Relaxed structures: Sb2SeTe2

In Sb2SeTe2, one Se atom in 13 was replaced by S or As. All runs used one cell of 65 atoms, in which the atoms and the lattice relaxed.

Sb2SeTe2 (R-3m), relaxed in r2SCAN+D3(BJ) (our DFT code):
{"group": "R-3m", "cell": {"a": 4.194, "c": 30.613}, "sites": [["Sb", "6c", 0, 0, 0.3917], ["Se", "3a", 0, 0, 0], ["Te", "6c", 0, 0, 0.2186]]}

Sb2SeTe2 (R-3m), relaxed in HSE06+D3(BJ) (VASP):
{"group": "R-3m", "cell": {"a": 4.121, "c": 28.961}, "sites": [["Sb", "6c", 0, 0, 0.3937], ["Se", "3a", 0, 0, 0], ["Te", "6c", 0, 0, 0.2135]]}

Sb2SeTe2 (R-3m), relaxed in LDA (CP2K):
{"group": "R-3m", "cell": {"a": 4.178, "c": 29.438}, "sites": [["Sb", "6c", 0, 0, 0.393], ["Se", "3a", 0, 0, 0], ["Te", "6c", 0, 0, 0.2149]]}

S substituting for Se in Sb2SeTe2 (R-3m), 1 in 13, relaxed in r2SCAN+D3(BJ) (our DFT code):
{"group": "R-3", "cell": {"a": 15.111, "c": 30.581}, "sites": [["S", "3a", 0, 0, 0], ["Sb", "6c", 0, 0, 0.3917], ["Sb", "18f", 0.0257, 0.5902, 0.0584], ["Sb", "18f", 0.0259, 0.5901, 0.2748], ["Sb", "18f", 0.0504, 0.1769, 0.9429], ["Sb", "18f", 0.0514, 0.1796, 0.725], ["Se", "18f", 0.0253, 0.5893, 0.6667], ["Se", "18f", 0.0511, 0.1794, 0.3333], ["Te", "6c", 0, 0, 0.2184], ["Te", "18f", 0.0225, 0.5875, 0.4473], ["Te", "18f", 0.0259, 0.5894, 0.885], ["Te", "18f", 0.0507, 0.1787, 0.1145], ["Te", "18f", 0.0514, 0.1796, 0.5517]]}

S substituting for Se in Sb2SeTe2 (R-3m), 1 in 13, relaxed in rVV10 (our DFT code):
{"group": "R-3", "cell": {"a": 15.469, "c": 30.333}, "sites": [["S", "3a", 0, 0, 0], ["Sb", "6c", 0, 0, 0.3936], ["Sb", "18f", 0.0255, 0.4354, 0.0603], ["Sb", "18f", 0.0258, 0.4357, 0.2729], ["Sb", "18f", 0.0503, 0.8735, 0.941], ["Sb", "18f", 0.0515, 0.8718, 0.7268], ["Se", "18f", 0.0255, 0.4361, 0.6667], ["Se", "18f", 0.0512, 0.8717, 0.3333], ["Te", "6c", 0, 0, 0.2153], ["Te", "18f", 0.0226, 0.435, 0.4505], ["Te", "18f", 0.026, 0.4366, 0.8819], ["Te", "18f", 0.0506, 0.8719, 0.1177], ["Te", "18f", 0.0514, 0.8719, 0.5486]]}

S substituting for Se in Sb2SeTe2 (R-3m), 1 in 13, relaxed in HSE06+D3(BJ) (our DFT code):
{"group": "R-3", "cell": {"a": 14.844, "c": 29.315}, "sites": [["S", "3a", 0, 0, 0], ["Sb", "6c", 0, 0, 0.3933], ["Sb", "18f", 0.0257, 0.5902, 0.0599], ["Sb", "18f", 0.0259, 0.5902, 0.2732], ["Sb", "18f", 0.0503, 0.1767, 0.9413], ["Sb", "18f", 0.0514, 0.1796, 0.7265], ["Se", "18f", 0.0254, 0.5892, 0.6667], ["Se", "18f", 0.0512, 0.1794, 0.3333], ["Te", "6c", 0, 0, 0.2144], ["Te", "18f", 0.0225, 0.5876, 0.4513], ["Te", "18f", 0.0259, 0.5893, 0.881], ["Te", "18f", 0.0506, 0.1789, 0.1187], ["Te", "18f", 0.0514, 0.1796, 0.5477]]}

S substituting for Se in Sb2SeTe2 (R-3m), 1 in 13, relaxed in LDA (CP2K):
{"group": "R-3", "cell": {"a": 15.05, "c": 29.42}, "sites": [["S", "3a", 0, 0, 0], ["Sb", "6c", 0, 0, 0.393], ["Sb", "18f", 0.0256, 0.5901, 0.0596], ["Sb", "18f", 0.0258, 0.5901, 0.2736], ["Sb", "18f", 0.0503, 0.1768, 0.9416], ["Sb", "18f", 0.0515, 0.1797, 0.7262], ["Se", "18f", 0.0255, 0.5894, 0.6667], ["Se", "18f", 0.0512, 0.1795, 0.3333], ["Te", "6c", 0, 0, 0.2149], ["Te", "18f", 0.0228, 0.5877, 0.4509], ["Te", "18f", 0.0259, 0.5894, 0.8815], ["Te", "18f", 0.0507, 0.1788, 0.1181], ["Te", "18f", 0.0514, 0.1796, 0.5482]]}

As substituting for Se in Sb2SeTe2 (R-3m), 1 in 13, relaxed in r2SCAN+D3(BJ) (our DFT code):
{"group": "R-3", "cell": {"a": 15.1, "c": 30.483}, "sites": [["As", "3a", 0, 0, 0], ["Sb", "6c", 0, 0, 0.3916], ["Sb", "18f", 0.0244, 0.4347, 0.0593], ["Sb", "18f", 0.0259, 0.4361, 0.2747], ["Sb", "18f", 0.05, 0.875, 0.9434], ["Sb", "18f", 0.0528, 0.8726, 0.7254], ["Se", "18f", 0.0262, 0.4359, 0.6669], ["Se", "18f", 0.0508, 0.8716, 0.3333], ["Te", "6c", 0, 0, 0.2183], ["Te", "18f", 0.0258, 0.4355, 0.8845], ["Te", "18f", 0.0265, 0.4364, 0.4488], ["Te", "18f", 0.0512, 0.8716, 0.5513], ["Te", "18f", 0.0515, 0.8731, 0.1147]]}

As substituting for Se in Sb2SeTe2 (R-3m), 1 in 13, relaxed in rVV10 (our DFT code):
{"group": "R-3", "cell": {"a": 15.458, "c": 30.342}, "sites": [["As", "3a", 0, 0, 0], ["Sb", "6c", 0, 0, 0.3933], ["Sb", "18f", 0.0246, 0.4348, 0.0609], ["Sb", "18f", 0.026, 0.436, 0.273], ["Sb", "18f", 0.05, 0.8748, 0.9414], ["Sb", "18f", 0.0527, 0.8725, 0.7271], ["Se", "18f", 0.026, 0.4358, 0.6669], ["Se", "18f", 0.0508, 0.8715, 0.3333], ["Te", "6c", 0, 0, 0.2154], ["Te", "18f", 0.0258, 0.4355, 0.8817], ["Te", "18f", 0.0263, 0.4362, 0.4516], ["Te", "18f", 0.0512, 0.8718, 0.5485], ["Te", "18f", 0.0515, 0.8728, 0.1178]]}

As substituting for Se in Sb2SeTe2 (R-3m), 1 in 13, relaxed in HSE06+D3(BJ) (VASP):
{"group": "R-3", "cell": {"a": 14.829, "c": 28.96}, "sites": [["As", "3a", 0, 0, 0], ["Sb", "6c", 0, 0, 0.3933], ["Sb", "18f", 0.0246, 0.4347, 0.0611], ["Sb", "18f", 0.0259, 0.4359, 0.273], ["Sb", "18f", 0.05, 0.8748, 0.9414], ["Sb", "18f", 0.0526, 0.8723, 0.7274], ["Se", "18f", 0.0259, 0.4359, 0.6669], ["Se", "18f", 0.0513, 0.8718, 0.3333], ["Te", "6c", 0, 0, 0.2135], ["Te", "18f", 0.0257, 0.4361, 0.4536], ["Te", "18f", 0.0258, 0.4356, 0.8799], ["Te", "18f", 0.0514, 0.872, 0.5468], ["Te", "18f", 0.0515, 0.8729, 0.1195]]}

As substituting for Se in Sb2SeTe2 (R-3m), 1 in 13, relaxed in LDA (CP2K):
{"group": "R-3", "cell": {"a": 15.036, "c": 29.419}, "sites": [["As", "3a", 0, 0, 0], ["Sb", "6c", 0, 0, 0.3928], ["Sb", "18f", 0.0247, 0.5899, 0.0602], ["Sb", "18f", 0.0259, 0.59, 0.2736], ["Sb", "18f", 0.05, 0.1752, 0.942], ["Sb", "18f", 0.0525, 0.1802, 0.7265], ["Se", "18f", 0.026, 0.5901, 0.6668], ["Se", "18f", 0.0512, 0.1795, "1/3"], ["Te", "6c", 0, 0, 0.2149], ["Te", "18f", 0.0257, 0.5896, 0.452], ["Te", "18f", 0.0258, 0.5902, 0.8813], ["Te", "18f", 0.0513, 0.1795, 0.548], ["Te", "18f", 0.0515, 0.1787, 0.1182]]}
